Relaxed structures: Tl2O6BrCl

In Tl2O6BrCl, every Tl atom was replaced by Al, Ga or In. Each began in the structure of Tl2O6BrCl, and the atoms and the lattice relaxed within its symmetry.

Tl2O6BrCl (R3m), relaxed in r2SCAN0+SOC (our DFT code) (doubtful: it relaxed to a cell whose proportions differ from the given one's by over 8%):
{"group": "R3m", "cell": {"a": 6.104, "c": 16.246}, "sites": [["Br", "3a", 0, 0, 0.7471], ["Cl", "3a", 0, 0, 0.258], ["O", "9b", 0.0509, 0.5254, 0.4555], ["O", "9b", 0.0753, 0.5377, 0.9593], ["Tl", "3a", 0, 0, 0.4941], ["Tl", "3a", 0, 0, 0.9996]]}

Tl2O6BrCl (R3m), relaxed in BLYP (SIESTA):
{"group": "R3m", "cell": {"a": 6.207, "c": 18.601}, "sites": [["Br", "3a", 0, 0, 0.2512], ["Cl", "3a", 0, 0, 0.7416], ["O", "9b", 0.1838, 0.3677, 0.8806], ["O", "9b", 0.1971, 0.3943, 0.3769], ["Tl", "3a", 0, 0, 0.4967], ["Tl", "3a", 0, 0, 0.9946]]}

Ga2O6BrCl (R3m), relaxed in PBEsol (our DFT code) (doubtful: two programs disagree under PBEsol):
{"group": "R3m", "cell": {"a": 5.732, "c": 17.377}, "sites": [["Br", "3a", 0, 0, 0.2566], ["Cl", "3a", 0, 0, 0.7476], ["Ga", "3a", 0, 0, 0.4821], ["Ga", "3a", 0, 0, 0.9751], ["O", "9b", 0.179, 0.3581, 0.8834], ["O", "9b", 0.1925, 0.3849, 0.3816]]}

Ga2O6BrCl (R3m), relaxed in r2SCAN (our DFT code) (doubtful: two programs disagree under PBEsol):
{"group": "R3m", "cell": {"a": 5.776, "c": 17.475}, "sites": [["Br", "3a", 0, 0, 0.7435], ["Cl", "3a", 0, 0, 0.252], ["Ga", "3a", 0, 0, 0.0267], ["Ga", "3a", 0, 0, 0.5197], ["O", "9b", 0.0291, 0.5145, 0.4496], ["O", "9b", 0.0555, 0.5278, 0.9509]]}

Ga2O6BrCl (R3m), relaxed in r2SCAN0+SOC (our DFT code):
{"group": "R3m", "cell": {"a": 5.781, "c": 17.36}, "sites": [["Br", "3a", 0, 0, 0.7433], ["Cl", "3a", 0, 0, 0.2526], ["Ga", "3a", 0, 0, 0.0265], ["Ga", "3a", 0, 0, 0.5194], ["O", "9b", 0.0347, 0.5174, 0.4492], ["O", "9b", 0.0602, 0.5301, 0.9513]]}

In2O6BrCl (R3m), relaxed in PBEsol (our DFT code) (doubtful: two programs disagree under PBEsol):
{"group": "R3m", "cell": {"a": 5.991, "c": 16.799}, "sites": [["Br", "3a", 0, 0, 0.7454], ["Cl", "3a", 0, 0, 0.2565], ["In", "3a", 0, 0, 0.0097], ["In", "3a", 0, 0, 0.5021], ["O", "9b", 0.0379, 0.5189, 0.4529], ["O", "9b", 0.0642, 0.5321, 0.957]]}

In2O6BrCl (R3m), relaxed in r2SCAN (our DFT code) (doubtful: two programs disagree under PBEsol):
{"group": "R3m", "cell": {"a": 6.059, "c": 16.715}, "sites": [["Br", "3a", 0, 0, 0.2546], ["Cl", "3a", 0, 0, 0.744], ["In", "3a", 0, 0, 0.4967], ["In", "3a", 0, 0, 0.9894], ["O", "9b", 0.1882, 0.3764, 0.8805], ["O", "9b", 0.2011, 0.4023, 0.3768]]}

In2O6BrCl (R3m), relaxed in r2SCAN0+SOC (our DFT code):
{"group": "R3m", "cell": {"a": 6.072, "c": 16.644}, "sites": [["Br", "3a", 0, 0, 0.7448], ["Cl", "3a", 0, 0, 0.2566], ["In", "3a", 0, 0, 0.0116], ["In", "3a", 0, 0, 0.5042], ["O", "9b", 0.0487, 0.5243, 0.452], ["O", "9b", 0.0737, 0.5368, 0.9567]]}

In2O6BrCl (R3m), relaxed in BLYP (SIESTA):
{"group": "R3m", "cell": {"a": 6.191, "c": 18.885}, "sites": [["Br", "3a", 0, 0, 0.747], ["Cl", "3a", 0, 0, 0.2568], ["In", "3a", 0, 0, 0.0151], ["In", "3a", 0, 0, 0.5121], ["O", "9b", 0.0324, 0.5162, 0.45], ["O", "9b", 0.0597, 0.5299, 0.9541]]}

Al2O6BrCl (R3m), held on the lattice of Tl2O6BrCl, relaxed in HSE06 (our DFT code):
{"group": "R3m", "cell": {"a": 6.153, "c": 17.695}, "sites": [["Al", "3a", 0, 0, 0.0915], ["Al", "3a", 0, 0, 0.543], ["Br", "3a", 0, 0, 0.7579], ["Cl", "3a", 0, 0, 0.2454], ["O", "9b", 0.0745, 0.5373, 0.9417], ["O", "9b", 0.1748, 0.3496, 0.7601]]}

Al2O6BrCl (R3m), held on the lattice of Tl2O6BrCl, relaxed in PBEsol (our DFT code):
{"group": "R3m", "cell": {"a": 6.025, "c": 16.61}, "sites": [["Al", "3a", 0, 0, 0.4592], ["Al", "3a", 0, 0, 0.926], ["Br", "3a", 0, 0, 0.2439], ["Cl", "3a", 0, 0, 0.7534], ["O", "9b", 0.0198, 0.5099, 0.5711], ["O", "9b", 0.1984, 0.3968, 0.3869]]}

Al2O6BrCl (R3m), held on the lattice of Tl2O6BrCl, relaxed in r2SCAN (our DFT code):
{"group": "R3m", "cell": {"a": 6.099, "c": 16.333}, "sites": [["Al", "3a", 0, 0, 0.4609], ["Al", "3a", 0, 0, 0.9147], ["Br", "3a", 0, 0, 0.2445], ["Cl", "3a", 0, 0, 0.7525], ["O", "9b", 0.0176, 0.5088, 0.5746], ["O", "9b", 0.2014, 0.4029, 0.3867]]}

Al2O6BrCl (R3m), held on the lattice of Tl2O6BrCl, relaxed in r2SCAN0+SOC (our DFT code):
{"group": "R3m", "cell": {"a": 6.104, "c": 16.248}, "sites": [["Al", "3a", 0, 0, 0.0898], ["Al", "3a", 0, 0, 0.5367], ["Br", "3a", 0, 0, 0.756], ["Cl", "3a", 0, 0, 0.2477], ["O", "9b", 0.0744, 0.5372, 0.946], ["O", "9b", 0.1747, 0.3495, 0.7584]]}
